Relaxed structures: MgAu2F8

In MgAu2F8, every Mg atom was replaced by Ca, Ni, Zn or Cd. Each began in the structure of MgAu2F8, and the atoms and the lattice relaxed within its symmetry.

MgAu2F8 (C2/m), relaxed in LDA (GPAW):
{"group": "C2/m", "cell": {"a": 8.768, "b": 6.378, "c": 5.197, "beta": 102.72}, "sites": [["Au", "4i", 0.1498, 0.5, 0.2605], ["F", "4i", 0.0709, 0.5, 0.7445], ["F", "4i", 0.1269, 0, 0.7385], ["F", "8j", 0.145, 0.194, 0.2412], ["Mg", "2a", 0, 0, 0]]}

MgAu2F8 (C2/m), relaxed in BEEF-vdW (VASP):
{"group": "C2/m", "cell": {"a": 9.137, "b": 6.622, "c": 5.695, "beta": 100.7}, "sites": [["Au", "4i", 0.1429, 0.5, 0.2428], ["F", "4i", 0.0682, 0.5, 0.7445], ["F", "4i", 0.14, 0, 0.7674], ["F", "8j", 0.1357, 0.2007, 0.2244], ["Mg", "2a", 0, 0, 0]]}

MgAu2F8 (C2/m), relaxed in r2SCAN+rVV10+SOC (our DFT code):
{"group": "C2/m", "cell": {"a": 8.838, "b": 6.44, "c": 5.322, "beta": 102.8}, "sites": [["Au", "4i", 0.1482, 0.5, 0.2565], ["F", "4i", 0.0682, 0.5, 0.7432], ["F", "4i", 0.132, 0, 0.749], ["F", "8j", 0.1423, 0.1986, 0.2373], ["Mg", "2a", 0, 0, 0]]}

MgAu2F8 (C2/m), relaxed in optB88-vdW (SIESTA):
{"group": "C2/m", "cell": {"a": 9.069, "b": 6.492, "c": 5.266, "beta": 100.8}, "sites": [["Au", "4i", 0.1549, 0.5, 0.2595], ["F", "4i", 0.0621, 0.5, 0.7507], ["F", "4i", 0.1237, 0, 0.7262], ["F", "8j", 0.1499, 0.194, 0.2354], ["Mg", "2a", 0, 0, 0]]}

CaAu2F8 (C2/m), relaxed in rVV10 (our DFT code):
{"group": "C2/m", "cell": {"a": 9.665, "b": 6.763, "c": 5.43, "beta": 101.05}, "sites": [["Au", "4i", 0.1549, 0.5, 0.268], ["Ca", "2a", 0, 0, 0], ["F", "4i", 0.0496, 0.5, 0.757], ["F", "4i", 0.1386, 0, 0.7138], ["F", "8j", 0.1533, 0.2083, 0.2531]]}

CaAu2F8 (C2/m), relaxed in BEEF-vdW (VASP):
{"group": "C2/m", "cell": {"a": 9.85, "b": 6.889, "c": 5.726, "beta": 100.16}, "sites": [["Au", "4i", 0.1511, 0.5, 0.2571], ["Ca", "2a", 0, 0, 0], ["F", "4i", 0.0485, 0.5, 0.7582], ["F", "4i", 0.1462, 0, 0.7323], ["F", "8j", 0.1481, 0.213, 0.2438]]}

NiAu2F8 (C2/m), spin-polarized, relaxed in rVV10 (our DFT code):
{"group": "C2/m", "cell": {"a": 8.945, "b": 6.498, "c": 5.353, "beta": 101.29}, "sites": [["Au", "4i", 0.1501, 0.5, 0.2543], ["F", "4i", 0.0684, 0.5, 0.7458], ["F", "4i", 0.1252, 0, 0.7364], ["F", "8j", 0.1454, 0.1936, 0.2339], ["Ni", "2a", 0, 0, 0]]}

NiAu2F8 (C2/m), spin-polarized, relaxed in BEEF-vdW (VASP):
{"group": "C2/m", "cell": {"a": 9.107, "b": 6.574, "c": 5.641, "beta": 99.96}, "sites": [["Au", "4i", 0.1461, 0.5, 0.2417], ["F", "4i", 0.0666, 0.5, 0.7476], ["F", "4i", 0.1331, 0, 0.7547], ["F", "8j", 0.1401, 0.1969, 0.2239], ["Ni", "2a", 0, 0, 0]]}

ZnAu2F8 (C2/m), relaxed in rVV10 (our DFT code):
{"group": "C2/m", "cell": {"a": 9.078, "b": 6.528, "c": 5.346, "beta": 100.78}, "sites": [["Au", "4i", 0.1545, 0.5, 0.2573], ["F", "4i", 0.061, 0.5, 0.7499], ["F", "4i", 0.1244, 0, 0.7307], ["F", "8j", 0.1502, 0.1965, 0.2387], ["Zn", "2a", 0, 0, 0]]}

ZnAu2F8 (C2/m), relaxed in BEEF-vdW (VASP):
{"group": "C2/m", "cell": {"a": 9.232, "b": 6.626, "c": 5.644, "beta": 99.85}, "sites": [["Au", "4i", 0.15, 0.5, 0.2451], ["F", "4i", 0.0601, 0.5, 0.751], ["F", "4i", 0.1322, 0, 0.7506], ["F", "8j", 0.1446, 0.2005, 0.2289], ["Zn", "2a", 0, 0, 0]]}

CdAu2F8 (C2/m), relaxed in rVV10 (our DFT code):
{"group": "C2/m", "cell": {"a": 9.539, "b": 6.675, "c": 5.42, "beta": 100.61}, "sites": [["Au", "4i", 0.1586, 0.5, 0.2662], ["Cd", "2a", 0, 0, 0], ["F", "4i", 0.0483, 0.5, 0.7597], ["F", "4i", 0.1306, 0, 0.7038], ["F", "8j", 0.1588, 0.204, 0.2522]]}

CdAu2F8 (C2/m), relaxed in LDA (GPAW):
{"group": "C2/m", "cell": {"a": 9.29, "b": 6.515, "c": 5.203, "beta": 101.22}, "sites": [["Au", "4i", 0.1599, 0.5, 0.2699], ["Cd", "2a", 0, 0, 0], ["F", "4i", 0.0508, 0.5, 0.76], ["F", "4i", 0.1266, 0, 0.6984], ["F", "8j", 0.1601, 0.2006, 0.2549]]}

CdAu2F8 (C2/m), relaxed in BEEF-vdW (VASP):
{"group": "C2/m", "cell": {"a": 9.747, "b": 6.791, "c": 5.716, "beta": 99.87}, "sites": [["Au", "4i", 0.1551, 0.5, 0.2553], ["Cd", "2a", 0, 0, 0], ["F", "4i", 0.0463, 0.5, 0.7612], ["F", "4i", 0.1384, 0, 0.7235], ["F", "8j", 0.1537, 0.2084, 0.2431]]}

CdAu2F8 (C2/m), relaxed in r2SCAN+rVV10+SOC (our DFT code):
{"group": "C2/m", "cell": {"a": 9.446, "b": 6.551, "c": 5.313, "beta": 100.95}, "sites": [["Au", "4i", 0.1609, 0.5, 0.2665], ["Cd", "2a", 0, 0, 0], ["F", "4i", 0.0443, 0.5, 0.7602], ["F", "4i", 0.1303, 0, 0.7043], ["F", "8j", 0.1605, 0.204, 0.2512]]}

CdAu2F8 (C2/m), relaxed in optB88-vdW (SIESTA):
{"group": "C2/m", "cell": {"a": 9.498, "b": 6.611, "c": 5.344, "beta": 100.03}, "sites": [["Au", "4i", 0.1627, 0.5, 0.2687], ["Cd", "2a", 0, 0, 0], ["F", "4i", 0.0464, 0.5, 0.7626], ["F", "4i", 0.1245, 0, 0.6895], ["F", "8j", 0.1655, 0.2003, 0.2504]]}

CdAu2F8 (C2/m), held on the lattice of MgAu2F8, relaxed in r2SCAN+rVV10 (our DFT code):
{"group": "C2/m", "cell": {"a": 8.842, "b": 6.432, "c": 5.32, "beta": 102.7}, "sites": [["Au", "4i", 0.1607, 0.5, 0.2776], ["Cd", "2a", 0, 0, 0], ["F", "4i", 0.06, 0.5, 0.7606], ["F", "4i", 0.1174, 0, 0.6863], ["F", "8j", 0.1649, 0.2008, 0.2626]]}

CdAu2F8 (C2/m), held on the lattice of MgAu2F8, relaxed in rVV10 (our DFT code):
{"group": "C2/m", "cell": {"a": 8.988, "b": 6.522, "c": 5.402, "beta": 101.9}, "sites": [["Au", "4i", 0.1608, 0.5, 0.2763], ["Cd", "2a", 0, 0, 0], ["F", "4i", 0.06, 0.5, 0.762], ["F", "4i", 0.1167, 0, 0.684], ["F", "8j", 0.1656, 0.1994, 0.2606]]}

CdAu2F8 (C2/m), held on the lattice of MgAu2F8, relaxed in BEEF-vdW (VASP):
{"group": "C2/m", "cell": {"a": 9.139, "b": 6.622, "c": 5.695, "beta": 100.7}, "sites": [["Au", "4i", 0.1571, 0.5, 0.2676], ["Cd", "2a", 0, 0, 0], ["F", "4i", 0.0589, 0.5, 0.7644], ["F", "4i", 0.1238, 0, 0.6997], ["F", "8j", 0.1593, 0.2032, 0.2543]]}
